Tetragonal MgScSn2 from first principles

This crystal was derived from MgScGe2 (P4/mmm) by replacing Ge by Sn.

r2SCAN: meta-GGA DFT (our DFT code), gave the structure
HSE06: hybrid DFT (our DFT code), relaxed for itself

Computing times, on virtual CPUs of a shared AMD EPYC server
Method | k-points | One run
r2SCAN (our DFT code) | 9×9×10 | 37 s on 1 CPU
r2SCAN (VASP) | 9×9×10 | not given
MS-B86bl (VASP) | 9×9×10 | not given
r2SCAN+D3(BJ)-ATM (our DFT code) | 9×9×10 | 87 s on 1 CPU
HSE06 (our DFT code) | 7×7×8 | 27 s on 4 CPUs
HISS (our DFT code) | 7×7×8 | 27 s on 4 CPUs
One run is the wall time to compute the 4-atom cell from scratch, at fixed geometry with those k-points, plus any analysis of its bands, orbitals and charges, which differs between methods.

The plasma energy is the unscreened one, from the bands' slopes on the Fermi surface, which was sampled on a fine grid of its own, and not on the k-mesh. It is not the plasmon's energy, which is shifted by transitions between bands. Among metals that have been measured, Drude fits to optical data mostly come within 10% of such values for simple and noble metals. They are up to about 40% lower for transition metals and their compounds, and lower still for strongly correlated ones. The mean over directions is a root mean square. The product ρλ of resistivity and mean free path follows from the Fermi surface alone, which was sampled on a fine grid of its own, and not on the k-mesh. It assumes one mean free path λ for all electrons, and gives neither ρ nor λ by itself. The smaller it is, the less resistivity a thin film's or wire's surfaces add. As a guide to real films it is rough: among metals that have been measured, fits to resistivity against thickness match it for some, and are larger for most, at times tenfold. The mean over directions is a harmonic one. HSE06 tends to make a metal's bands too wide and its moments too large, so a GGA is often nearer to measurement.

data_MgScSn2
_symmetry_space_group_name_H-M 'P4/mmm'
_symmetry_Int_Tables_number 123
_cell_length_a 4.642
_cell_length_b 4.642
_cell_length_c 4.211
_cell_angle_alpha 90
_cell_angle_beta 90
_cell_angle_gamma 90
loop_
_atom_site_label
_atom_site_fract_x
_atom_site_fract_y
_atom_site_fract_z
Mg1 0.5 0.5 0
Sc1 0 0 0
Sn1 0 0.5 0.5

At 0 K, r2SCAN finds no imaginary vibration at the zone centre.

Formation energy (eV/atom): r2SCAN gives −0.397, HSE06 gives −0.395
Volume per atom (Å³): r2SCAN gives 22.68, HSE06 gives 22.69
Drude plasma energy (mean over directions), in eV: r2SCAN gives 6.32
Resistivity times mean free path, ρλ (mean over directions), in 10⁻¹⁶ Ω m²: r2SCAN gives 10.71

It has no band gap in r2SCAN, and the states at the Fermi level are mainly Sc d and Sn p. It has none in HSE06 or HISS either.